Crystal record: EuLaZn5Sn (Cmcm)

The starting structure is that of La2Zn5Sn (Cmcm), with the La on one of its sites replaced by Eu.

Method
VASP relaxed the atoms and the lattice in PBE+U, with PBE PAW potentials (Zn, Sn_d, La, Eu), a 520 eV cutoff, Gaussian smearing of 0.1 eV, U = 6 eV on Eu f and 6×6×3 k-points along the computed cell's own vectors. The spins are collinear and spin–orbit coupling is left out, so no moment has an orbital part. An atom's moment is the part within a sphere round it, so the atoms' moments needn't add up to the cell's. In a test, a search of spin orders like the one below ended with antiparallel spins for three in four known antiferromagnets, and with parallel ones for seven in eight ferromagnets.

Computing times, on virtual CPUs of a shared Intel Xeon server
Method | k-points | Work | Runs | Total CPU time
PBE+U (VASP) | 6×6×3 | 1 cell of 16 atoms, relaxed | 6 | 26 h
A total includes any relaxation, mostly from another method's geometry, and further runs for band edges, spin states, other properties or references, whose cells and meshes can differ.

The PBE+U formation energy is against the pure elements, each relaxed by the same method, and has no fitted corrections. In a test on known compounds, such values lay typically 0.05 eV per atom from measured enthalpies, and over 0.18 in one case of ten. It doesn't show whether the crystal is stable against other compounds.

Structure
The crystal is orthorhombic (Cmcm). Its 16-atom cell in JSON:
{"lattice_angstrom": [[2.3129, -8.3979, 0.0], [2.3129, 8.3979, 0.0], [0.0, 0.0, 9.2224]], "species": ["Zn", "Zn", "Zn", "Zn", "Zn", "Zn", "Zn", "Zn", "Zn", "Zn", "Sn", "Sn", "La", "La", "Eu", "Eu"], "fractional": [[0.8126, 0.1874, 0.8904], [0.1874, 0.8126, 0.1096], [0.8126, 0.1874, 0.6096], [0.1874, 0.8126, 0.3904], [0.6568, 0.3432, 0.9869], [0.3432, 0.6568, 0.0131], [0.6568, 0.3432, 0.5131], [0.3432, 0.6568, 0.4869], [0.3979, 0.6021, 0.75], [0.6021, 0.3979, 0.25], [0.5594, 0.4406, 0.75], [0.4406, 0.5594, 0.25], [0.2078, 0.7922, 0.75], [0.7922, 0.2078, 0.25], [0.0, 0.0, 0.0], [0.0, 0.0, 0.5]]}

Spin moments in μB, in the same order of atoms:
PBE+U: 0.00 0.00 0.00 0.00 0.00 0.00 0.00 0.00 0.00 0.00 0.00 0.00 0.00 0.00 6.74 −6.74

Results
Property | Method and value
Net spin moment of the 16-atom cell | PBE+U gives 0.00 μB
Formation energy | PBE+U gives −0.408 eV/atom
Volume | PBE+U gives 22.39 Å³ per atom

In PBE+U the state given has antiparallel spins that cancel, and no gap or one of under 0.1 eV. Its spins started with sizes of 7 μB on Eu. The crystal was first relaxed from a start with parallel spins, and one other pattern of signs was then tried at that geometry. That lay 2 meV per atom of Eu below the first state, so it was relaxed in its turn and is the one given. The first had parallel spins, with a net moment of 14.39 μB for this cell. So small a difference leaves the true order open. The relaxation kept the symmetry of the atoms and their starting spins. Any distortions of under 0.02 Å were then averaged out.